Computed properties of AsAl3B4N8 (Pmm2)

AsAl3B4N8 was derived from GaAl3B4N8 (Pmm2; itself made from BN by substitution) by replacing Ga by As.

Method
The geometry is from PBE+D3(BJ) (VASP, 520 eV cutoff) under symmetry constraints.

Computing times, on virtual CPUs of a shared server
Method | k-points | One run
PBE+D3(BJ) (VASP) | 11×5×3 | 2.4 min on 1 CPU
One run is the wall time to compute the 16-atom cell from scratch, at fixed geometry with those k-points, plus any analysis of its bands, orbitals and charges, which differs between methods.

A machine-learned potential finds that this structure, once disturbed, distorts and gains at least 378 meV per atom. The density of states is a broadened average over interpolated bands, and can be 20% or more from the value at the Fermi level itself.

Structure
Orthorhombic, Pmm2 (No. 25), with a = 2.795 Å, b = 5.982 Å, c = 10.256 Å
B 1a (0, 0, 0.9875), 1c (1/2, 0, 0.2154), 1a (0, 0, 0.4421), 1b (0, 1/2, 0.7080)
N 1c (1/2, 0, 0.9123), 1d (1/2, 1/2, 0.1004), 1a (0, 0, 0.1382), 1b (0, 1/2, 0.3885), 1c (1/2, 0, 0.3643), 1d (1/2, 1/2, 0.6491), 1a (0, 0, 0.5885), 1b (0, 1/2, 0.8415)
Al 1d (1/2, 1/2, 0.9343), 1d (1/2, 1/2, 0.4811), 1c (1/2, 0, 0.7035)
As 1b (0, 1/2, 0.2119)

Properties
Formation energy (eV/atom): PBE+D3(BJ) gives −0.354
Volume per atom (Å³): PBE+D3(BJ) gives 10.72
Density of states within 0.4 eV of E_F (states/eV per atom): PBE+D3(BJ) gives 0.27

It has no band gap in PBE+D3(BJ), and the states at the Fermi level are mainly N p and As p.